Relaxed structures: LiMnSb

In LiMnSb, every Li atom was replaced by Na, Cu or Au. Each began in the structure of LiMnSb, and the atoms and the lattice relaxed within its symmetry.

LiMnSb (P4/nmm), spin-polarized, not the ground state, relaxed in AM05 (VASP):
{"group": "P4/nmm", "origin": 2, "cell": {"a": 4.394, "c": 6.551}, "sites": [["Li", "2a", 0.25, 0.75, 0], ["Mn", "2b", 0.25, 0.75, 0.5], ["Sb", "2c", 0.25, 0.25, 0.7328]]}

LiMnSb (P4/nmm), spin-polarized, not the ground state, relaxed in HSE06 (our DFT code) (doubtful):
{"group": "P4/nmm", "origin": 2, "cell": {"a": 4.648, "c": 6.609}, "sites": [["Li", "2a", 0.25, 0.75, 0], ["Mn", "2b", 0.25, 0.75, 0.5], ["Sb", "2c", 0.25, 0.25, 0.7489]]}

NaMnSb (P4/nmm), spin-polarized, not the ground state, relaxed in PBEsol (our DFT code):
{"group": "P4/nmm", "origin": 2, "cell": {"a": 4.592, "c": 7.112}, "sites": [["Mn", "2b", 0.25, 0.75, 0.5], ["Na", "2a", 0.25, 0.75, 0], ["Sb", "2c", 0.25, 0.25, 0.7004]]}

NaMnSb (P4/nmm), spin-polarized, not the ground state, relaxed in r2SCAN (our DFT code):
{"group": "P4/nmm", "origin": 2, "cell": {"a": 4.799, "c": 7.165}, "sites": [["Mn", "2b", 0.25, 0.75, 0.5], ["Na", "2a", 0.25, 0.75, 0], ["Sb", "2c", 0.25, 0.25, 0.7142]]}

NaMnSb (P4/nmm), spin-polarized, not the ground state, relaxed in HSE06 (our DFT code):
{"group": "P4/nmm", "origin": 2, "cell": {"a": 4.824, "c": 7.204}, "sites": [["Mn", "2b", 0.25, 0.75, 0.5], ["Na", "2a", 0.25, 0.75, 0], ["Sb", "2c", 0.25, 0.25, 0.7159]]}

AuMnSb (P4/nmm), spin-polarized, not the ground state, unstable to distortion according to a learned potential, relaxed in PBEsol (our DFT code):
{"group": "P4/nmm", "origin": 2, "cell": {"a": 4.722, "c": 5.452}, "sites": [["Au", "2a", 0.25, 0.75, 0], ["Mn", "2b", 0.25, 0.75, 0.5], ["Sb", "2c", 0.25, 0.25, 0.7121]]}

AuMnSb (P4/nmm), spin-polarized, not the ground state, unstable to distortion according to a learned potential, relaxed in AM05 (VASP):
{"group": "P4/nmm", "origin": 2, "cell": {"a": 4.706, "c": 5.489}, "sites": [["Au", "2a", 0.25, 0.75, 0], ["Mn", "2b", 0.25, 0.75, 0.5], ["Sb", "2c", 0.25, 0.25, 0.7143]]}

AuMnSb (P4/nmm), spin-polarized, not the ground state, unstable to distortion according to a learned potential, relaxed in r2SCAN (our DFT code) (doubtful):
{"group": "P4/nmm", "origin": 2, "cell": {"a": 4.902, "c": 5.705}, "sites": [["Au", "2a", 0.25, 0.75, 0], ["Mn", "2b", 0.25, 0.75, 0.5], ["Sb", "2c", 0.25, 0.25, 0.7429]]}

AuMnSb (P4/nmm), spin-polarized, not the ground state, unstable to distortion according to a learned potential, relaxed in HSE06 (our DFT code) (doubtful):
{"group": "P4/nmm", "origin": 2, "cell": {"a": 4.906, "c": 5.87}, "sites": [["Au", "2a", 0.25, 0.75, 0], ["Mn", "2b", 0.25, 0.75, 0.5], ["Sb", "2c", 0.25, 0.25, 0.7524]]}
